Relaxed structures: LuB12

Films of LuB12 with (001) faces were cut to different thicknesses. Each has the bulk's composition, and bare surfaces. The in-plane lattice was held at the bulk's, and all atoms relaxed.

LuB12 (Fm-3m), relaxed in r2SCAN:
{"group": "Fm-3m", "cell": {"a": 7.443}, "sites": [["B", "48i", 0, 0.1692, 0.3308], ["Lu", "4a", 0, 0, 0]]}

LuB12 (Fm-3m), relaxed in r2SCAN+rVV10:
{"group": "Fm-3m", "cell": {"a": 7.436}, "sites": [["B", "48i", 0, 0.1692, 0.3308], ["Lu", "4a", 0, 0, 0]]}

The (001) surface of LuB12 (Fm-3m), 3.7 Å film, relaxed in r2SCAN:
13
Lattice="5.2629 0 0 0 5.2629 0 0 0 15.5076" pbc="T T F"
B 0.824 0.824 6.516
B 4.439 0.824 6.516
B 0.824 4.439 6.516
B 4.439 4.439 6.516
B 1.803 0 7.754
B 3.459 0 7.754
B 0 1.803 7.754
Lu 2.631 2.631 7.754
B 0 3.459 7.754
B 0.824 0.824 8.991
B 4.439 0.824 8.991
B 0.824 4.439 8.991
B 4.439 4.439 8.991

The (001) surface of LuB12 (Fm-3m), 3.7 Å film, relaxed in PBEsol:
13
Lattice="5.2432 0 0 0 5.2432 0 0 0 15.5076" pbc="T T F"
B 0.826 0.826 6.521
B 4.417 0.826 6.521
B 0.826 4.417 6.521
B 4.417 4.417 6.521
B 1.796 0 7.754
B 3.448 0 7.754
B 0 1.796 7.754
Lu 2.622 2.622 7.754
B 0 3.448 7.754
B 0.826 0.826 8.986
B 4.417 0.826 8.986
B 0.826 4.417 8.986
B 4.417 4.417 8.986

The (001) surface of LuB12 (Fm-3m), 3.7 Å film, relaxed in r2SCAN+rVV10:
13
Lattice="5.2579 0 0 0 5.2579 0 0 0 15.5076" pbc="T T F"
B 0.824 0.824 6.515
B 4.434 0.824 6.515
B 0.824 4.434 6.515
B 4.434 4.434 6.515
B 1.801 0 7.754
B 3.457 0 7.754
B 0 1.801 7.754
Lu 2.629 2.629 7.754
B 0 3.457 7.754
B 0.824 0.824 8.993
B 4.434 0.824 8.993
B 0.824 4.434 8.993
B 4.434 4.434 8.993

The (001) surface of LuB12 (Fm-3m), 7.4 Å film, relaxed in r2SCAN:
26
Lattice="5.2629 0 0 0 5.2629 0 0 0 19.215" pbc="T T F"
B 0.83 0.83 6.6
B 4.432 0.83 6.6
B 0.83 4.432 6.6
B 4.432 4.432 6.6
B 1.811 0 7.752
B 3.452 0 7.752
B 0 1.811 7.752
Lu 2.631 2.631 7.823
B 0 3.452 7.752
B 0.88 0.88 9.026
B 4.383 0.88 9.026
B 0.88 4.383 9.026
B 4.383 4.383 9.026
B 1.752 1.752 10.189
B 3.511 1.752 10.189
B 1.752 3.511 10.189
B 3.511 3.511 10.189
Lu 0 0 11.392
B 2.631 0.821 11.464
B 0.821 2.631 11.464
B 4.442 2.631 11.464
B 2.631 4.442 11.464
B 1.801 1.801 12.615
B 3.462 1.801 12.615
B 1.801 3.462 12.615
B 3.462 3.462 12.615

The (001) surface of LuB12 (Fm-3m), 7.4 Å film, relaxed in PBEsol:
26
Lattice="5.2432 0 0 0 5.2432 0 0 0 19.215" pbc="T T F"
B 0.832 0.832 6.599
B 4.411 0.832 6.599
B 0.832 4.411 6.599
B 4.411 4.411 6.599
B 1.801 0 7.759
B 3.442 0 7.759
B 0 1.801 7.759
B 0 3.442 7.759
Lu 2.622 2.622 7.852
B 0.877 0.877 9.024
B 4.366 0.877 9.024
B 0.877 4.366 9.024
B 4.366 4.366 9.024
B 1.744 1.744 10.191
B 3.499 1.744 10.191
B 1.744 3.499 10.191
B 3.499 3.499 10.191
Lu 0 0 11.363
B 2.622 0.82 11.456
B 0.82 2.622 11.456
B 4.423 2.622 11.456
B 2.622 4.423 11.456
B 1.789 1.789 12.616
B 3.454 1.789 12.616
B 1.789 3.454 12.616
B 3.454 3.454 12.616

The (001) surface of LuB12 (Fm-3m), 7.4 Å film, relaxed in r2SCAN+rVV10:
26
Lattice="5.2579 0 0 0 5.2579 0 0 0 19.215" pbc="T T F"
B 0.832 0.832 6.598
B 4.426 0.832 6.598
B 0.832 4.426 6.598
B 4.426 4.426 6.598
B 1.809 0 7.753
B 3.449 0 7.753
B 0 1.809 7.753
Lu 2.629 2.629 7.827
B 0 3.449 7.753
B 0.879 0.879 9.025
B 4.379 0.879 9.025
B 0.879 4.379 9.025
B 4.379 4.379 9.025
B 1.75 1.75 10.19
B 3.508 1.75 10.19
B 1.75 3.508 10.19
B 3.508 3.508 10.19
Lu 0 0 11.388
B 2.629 0.82 11.463
B 0.82 2.629 11.463
B 4.438 2.629 11.463
B 2.629 4.438 11.463
B 1.797 1.797 12.617
B 3.461 1.797 12.617
B 1.797 3.461 12.617
B 3.461 3.461 12.617

The (001) surface of LuB12 (Fm-3m), 11.1 Å film, relaxed in r2SCAN:
39
Lattice="5.2629 0 0 0 5.2629 0 0 0 22.9225" pbc="T T F"
B 0.829 0.829 6.587
B 4.434 0.829 6.587
B 0.829 4.434 6.587
B 4.434 4.434 6.587
B 1.809 0 7.744
B 3.453 0 7.744
B 0 1.809 7.744
B 0 3.453 7.744
Lu 2.631 2.631 7.827
B 0.882 0.882 9.011
B 4.381 0.882 9.011
B 0.882 4.381 9.011
B 4.381 4.381 9.011
B 1.746 1.746 10.189
B 3.517 1.746 10.189
B 1.746 3.517 10.189
B 3.517 3.517 10.189
Lu 0 0 11.461
B 2.631 0.849 11.461
B 0.849 2.631 11.461
B 4.414 2.631 11.461
B 2.631 4.414 11.461
B 1.746 1.746 12.734
B 3.517 1.746 12.734
B 1.746 3.517 12.734
B 3.517 3.517 12.734
B 0.882 0.882 13.911
B 4.381 0.882 13.911
B 0.882 4.381 13.911
B 4.381 4.381 13.911
Lu 2.631 2.631 15.095
B 1.809 0 15.179
B 3.453 0 15.179
B 0 1.809 15.179
B 0 3.453 15.179
B 0.829 0.829 16.335
B 4.434 0.829 16.335
B 0.829 4.434 16.335
B 4.434 4.434 16.335

The (001) surface of LuB12 (Fm-3m), 11.1 Å film, relaxed in PBEsol:
39
Lattice="5.2432 0 0 0 5.2432 0 0 0 22.9225" pbc="T T F"
B 0.83 0.83 6.595
B 4.413 0.83 6.595
B 0.83 4.413 6.595
B 4.413 4.413 6.595
B 1.8 0 7.758
B 3.443 0 7.758
B 0 1.8 7.758
B 0 3.443 7.758
Lu 2.622 2.622 7.858
B 0.879 0.879 9.017
B 4.364 0.879 9.017
B 0.879 4.364 9.017
B 4.364 4.364 9.017
B 1.739 1.739 10.194
B 3.504 1.739 10.194
B 1.739 3.504 10.194
B 3.504 3.504 10.194
Lu 0 0 11.461
B 2.622 0.847 11.461
B 0.847 2.622 11.461
B 4.396 2.622 11.461
B 2.622 4.396 11.461
B 1.739 1.739 12.728
B 3.504 1.739 12.728
B 1.739 3.504 12.728
B 3.504 3.504 12.728
B 0.879 0.879 13.906
B 4.364 0.879 13.906
B 0.879 4.364 13.906
B 4.364 4.364 13.906
Lu 2.622 2.622 15.064
B 1.8 0 15.165
B 3.443 0 15.165
B 0 1.8 15.165
B 0 3.443 15.165
B 0.83 0.83 16.327
B 4.413 0.83 16.327
B 0.83 4.413 16.327
B 4.413 4.413 16.327

The (001) surface of LuB12 (Fm-3m), 11.1 Å film, relaxed in r2SCAN+rVV10:
39
Lattice="5.2579 0 0 0 5.2579 0 0 0 22.9225" pbc="T T F"
B 0.83 0.83 6.585
B 4.428 0.83 6.585
B 0.83 4.428 6.585
B 4.428 4.428 6.585
B 1.807 0 7.745
B 3.45 0 7.745
B 0 1.807 7.745
B 0 3.45 7.745
Lu 2.629 2.629 7.831
B 0.882 0.882 9.012
B 4.376 0.882 9.012
B 0.882 4.376 9.012
B 4.376 4.376 9.012
B 1.744 1.744 10.189
B 3.514 1.744 10.189
B 1.744 3.514 10.189
B 3.514 3.514 10.189
Lu 0 0 11.461
B 2.629 0.848 11.461
B 0.848 2.629 11.461
B 4.41 2.629 11.461
B 2.629 4.41 11.461
B 1.744 1.744 12.733
B 3.514 1.744 12.733
B 1.744 3.514 12.733
B 3.514 3.514 12.733
B 0.882 0.882 13.91
B 4.376 0.882 13.91
B 0.882 4.376 13.91
B 4.376 4.376 13.91
Lu 2.629 2.629 15.091
B 1.807 0 15.177
B 3.45 0 15.177
B 0 1.807 15.177
B 0 3.45 15.177
B 0.83 0.83 16.337
B 4.428 0.83 16.337
B 0.83 4.428 16.337
B 4.428 4.428 16.337
